Relaxed structures: EuAgAs

One point defect at a time was put into EuAgAs: As vacancy; Eu vacancy. The perfect cell has 24 atoms. Its lattice was held, and the atoms relaxed.

EuAgAs (P63/mmc), spin-polarized, relaxed in PBE (VASP):
{"group": "P6_3/mmc", "cell": {"a": 4.545, "c": 7.981}, "sites": [["Ag", "2d", "1/3", "2/3", 0.75], ["As", "2c", "1/3", "2/3", 0.25], ["Eu", "2a", 0, 0, 0]]}

A neutral As vacancy in EuAgAs (P63/mmc), 24-atom cell, spin-polarized, relaxed in PBE (VASP):
{"group": "P-6m2", "cell": {"a": 9.09, "c": 7.981}, "sites": [["Ag", "1c", "1/3", "2/3", 0], ["Ag", "1f", "2/3", "1/3", 0.5], ["Ag", "3j", 0.3691, 0.1845, 0], ["Ag", "3k", 0.1645, 0.329, 0.5], ["As", "1d", "1/3", "2/3", 0.5], ["As", "3j", 0.1649, 0.3299, 0], ["As", "3k", 0.3353, 0.1676, 0.5], ["Eu", "2g", 0, 0, 0.2395], ["Eu", "6n", 0.0072, 0.5036, 0.251]]}
